Tetragonal Ba2PdAg3Bi4 from first principles

The starting structure is a calculated one from the Alexandria database (agm004530554).

VASP relaxed the cell in r2SCAN, with PBE PAW potentials (Pd, Ag, Ba_sv_GW, Bi_d), a 520 eV cutoff, Gaussian smearing of 0.1 eV. A copy was also relaxed with the machine-learned potential PET-OMat-S.

Computing times, on virtual CPUs of a shared Intel Xeon server
Method | k-points | One run
r2SCAN (VASP) | 6×6×3 | 3.7 min on 4 CPUs
PET-OMat-S | n/a | under 1 s on 1 CPU
One run is the wall time to compute the 10-atom cell from scratch, at fixed geometry with those k-points, plus any analysis of its bands, orbitals and charges, which differs between methods.

The density of states is a broadened average over interpolated bands, and can be 20% or more from the value at the Fermi level itself.

The crystal is tetragonal (P-4m2). Its primitive cell in extended XYZ format, in Å:
10
Lattice="4.9908 0 0 0 4.9908 0 0 0 11.5479" pbc="T T T"
Pd 0 0 0
Ag 2.495 2.495 0
Ag 0 2.495 7.349
Ag 2.495 0 4.199
Ba 0 2.495 2.728
Ba 2.495 0 8.82
Bi 2.495 2.495 5.774
Bi 0 0 5.774
Bi 0 2.495 10.159
Bi 2.495 0 1.389

Property | r2SCAN | PET-OMat-S
Formation energy (eV/atom) | −0.495 | −0.427
Density of states within 0.4 eV of E_F (states/eV per atom) | 0.42 | n/a

At 0 K, PET-OMat-S finds it unstable, with imaginary vibration at the zone centre (down to 26i cm⁻¹).